Relaxed structures: TaB2

In TaB2, every B atom was replaced by C or P. Each began in the structure of TaB2, and the atoms and the lattice relaxed within its symmetry.

TaC2 (P6/mmm), unstable to distortion according to a learned potential, relaxed in LDA (VASP):
{"group": "P6/mmm", "cell": {"a": 3.159, "c": 3.037}, "sites": [["C", "2d", "1/3", "2/3", 0.5], ["Ta", "1a", 0, 0, 0]]}

TaP2 (P6/mmm), unstable to distortion according to a learned potential, relaxed in LDA (VASP):
{"group": "P6/mmm", "cell": {"a": 4.126, "c": 2.886}, "sites": [["P", "2d", "1/3", "2/3", 0.5], ["Ta", "1a", 0, 0, 0]]}
